Relaxed structures: Co6PtNi

A uniaxial stress strained Co6PtNi along [11-20]. Positive strain is tensile. The atoms and the rest of the lattice relaxed, so that the only stress is the imposed one.

Co6PtNi (P-6m2), -1% uniaxial strain along [11-20], spin-polarized, relaxed in PBEsol (VASP):
{"group": "Amm2", "cell": {"a": 4.039, "b": 4.98, "c": 8.745}, "sites": [["Co", "2a", 0, 0, 0.8415], ["Co", "2b", 0.5, 0, 0.1658], ["Co", "4d", 0, 0.2394, 0.0788], ["Co", "4e", 0.5, 0.2498, 0.9176], ["Ni", "2a", 0, 0, 0.3322], ["Pt", "2b", 0.5, 0, 0.6678]]}

Co6PtNi (P-6m2), +1% uniaxial strain along [11-20], spin-polarized, relaxed in PBEsol (VASP):
{"group": "Amm2", "cell": {"a": 4.023, "b": 5.081, "c": 8.68}, "sites": [["Co", "2a", 0, 0, 0.1588], ["Co", "2b", 0.5, 0, 0.8337], ["Co", "4d", 0, 0.2364, 0.9201], ["Co", "4e", 0.5, 0.248, 0.0836], ["Ni", "2a", 0, 0, 0.6654], ["Pt", "2b", 0.5, 0, 0.3346]]}

Co6PtNi (P-6m2), +2% uniaxial strain along [11-20], spin-polarized, relaxed in PBEsol (VASP):
{"group": "Amm2", "cell": {"a": 4.015, "b": 5.131, "c": 8.646}, "sites": [["Co", "2a", 0, 0, 0.159], ["Co", "2b", 0.5, 0, 0.8335], ["Co", "4d", 0, 0.2347, 0.9195], ["Co", "4e", 0.5, 0.2467, 0.0842], ["Ni", "2a", 0, 0, 0.664], ["Pt", "2b", 0.5, 0, 0.336]]}

Co6PtNi (P-6m2), +2% uniaxial strain along [11-20], other dimensions held, spin-polarized, relaxed in PBEsol (VASP):
{"group": "Amm2", "cell": {"a": 4.031, "b": 5.131, "c": 8.713}, "sites": [["Co", "2a", 0, 0, 0.1587], ["Co", "2b", 0.5, 0, 0.8338], ["Co", "4d", 0, 0.2353, 0.92], ["Co", "4e", 0.5, 0.2472, 0.0838], ["Ni", "2a", 0, 0, 0.6648], ["Pt", "2b", 0.5, 0, 0.3351]]}
